Relaxed structures: ScCoTe

The Sc and Te atoms of ScCoTe were arranged in different patterns on the sites that they share. All patterns used one cell of 12 atoms with 8 of these sites, and the atoms and the lattice relaxed.

ScCoTe (P42/mmc), relaxed in PBEsol (VASP):
{"group": "P4_2/mmc", "cell": {"a": 4.157, "c": 6.542}, "sites": [["Co", "2d", 0, 0.5, 0.5], ["Sc", "2e", 0, 0, 0.25], ["Te", "2f", 0.5, 0.5, 0.25]]}

ScCoTe (P4/nmm), relaxed in PBEsol (VASP):
{"group": "P4/nmm", "origin": 2, "cell": {"a": 4.509, "c": 5.806}, "sites": [["Co", "2c", 0.25, 0.25, 0.7249], ["Sc", "2a", 0.25, 0.75, 0], ["Te", "2b", 0.25, 0.75, 0.5]]}
